Relaxed structures: Co3NiSi8

A uniaxial stress strained Co3NiSi8 along [1-100]. Positive strain is tensile. Indices refer to the conventional cell of the ordered crystal (R-3m). On the cubic axes of the simpler crystal in which Co and Ni aren't told apart, [1-100] is of the type <211>. The atoms and the rest of the lattice relaxed, so that the only stress is the imposed one.

Co3NiSi8 (R-3m), relaxed in PBE (VASP):
{"group": "R-3m", "cell": {"a": 3.794, "c": 37.26}, "sites": [["Co", "3a", 0, 0, 0], ["Co", "6c", 0, 0, 0.2497], ["Ni", "3b", 0, 0, 0.5], ["Si", "6c", 0, 0, 0.0619], ["Si", "6c", 0, 0, 0.1885], ["Si", "6c", 0, 0, 0.3125], ["Si", "6c", 0, 0, 0.436]]}

Co3NiSi8 (R-3m), -1% uniaxial strain along [1-100], relaxed in PBE (VASP):
{"group": "C2/m", "cell": {"a": 6.506, "b": 3.81, "c": 12.647, "beta": 100.2}, "sites": [["Co", "2a", 0, 0, 0], ["Co", "4i", 0.2493, 0, 0.7491], ["Ni", "2d", 0, 0.5, 0.5], ["Si", "4i", 0.0629, 0, 0.1853], ["Si", "4i", 0.0646, 0.5, 0.6915], ["Si", "4i", 0.1867, 0.5, 0.063], ["Si", "4i", 0.1875, 0, 0.5658]]}

Co3NiSi8 (R-3m), -2% uniaxial strain along [1-100], relaxed in PBE (VASP):
{"group": "C2/m", "cell": {"a": 6.44, "b": 3.825, "c": 12.687, "beta": 100.37}, "sites": [["Co", "2a", 0, 0, 0], ["Co", "4i", 0.249, 0, 0.749], ["Ni", "2d", 0, 0.5, 0.5], ["Si", "4i", 0.064, 0, 0.1849], ["Si", "4i", 0.0652, 0.5, 0.691], ["Si", "4i", 0.1858, 0.5, 0.0635], ["Si", "4i", 0.1864, 0, 0.5662]]}

Co3NiSi8 (R-3m), -3% uniaxial strain along [1-100], relaxed in PBE (VASP):
{"group": "C2/m", "cell": {"a": 6.374, "b": 3.838, "c": 12.735, "beta": 100.52}, "sites": [["Co", "2a", 0, 0, 0], ["Co", "4i", 0.2487, 0, 0.7489], ["Ni", "2d", 0, 0.5, 0.5], ["Si", "4i", 0.0649, 0, 0.1844], ["Si", "4i", 0.0659, 0.5, 0.6904], ["Si", "4i", 0.1849, 0.5, 0.0641], ["Si", "4i", 0.1855, 0, 0.5666]]}

Co3NiSi8 (R-3m), -3% uniaxial strain along [1-100], other dimensions held, relaxed in PBE (VASP):
{"group": "C2/m", "cell": {"a": 6.374, "b": 3.794, "c": 12.6, "beta": 99.71}, "sites": [["Co", "2a", 0, 0, 0], ["Co", "4i", 0.2492, 0, 0.7489], ["Ni", "2d", 0, 0.5, 0.5], ["Si", "4i", 0.0647, 0, 0.1847], ["Si", "4i", 0.0663, 0.5, 0.6905], ["Si", "4i", 0.1848, 0.5, 0.0639], ["Si", "4i", 0.1857, 0, 0.5663]]}
